Relaxed structures: BaMg5Ga2

In BaMg5Ga2, every Ba atom was replaced by La or Eu. Each began in the structure of BaMg5Ga2, and the atoms and the lattice relaxed within its symmetry.

BaMg5Ga2 (Immm), relaxed in WC (SIESTA):
{"group": "Immm", "cell": {"a": 4.49, "b": 8.195, "c": 10.762}, "sites": [["Ba", "2a", 0, 0, 0], ["Ga", "4j", 0, 0.5, 0.2546], ["Mg", "2d", 0, 0.5, 0], ["Mg", "8l", 0, 0.1836, 0.3446]]}

LaMg5Ga2 (Immm), relaxed in WC (SIESTA):
{"group": "Immm", "cell": {"a": 4.343, "b": 8.211, "c": 10.268}, "sites": [["Ga", "4j", 0, 0.5, 0.2716], ["La", "2a", 0, 0, 0], ["Mg", "2d", 0, 0.5, 0], ["Mg", "8l", 0, 0.1827, 0.3454]]}
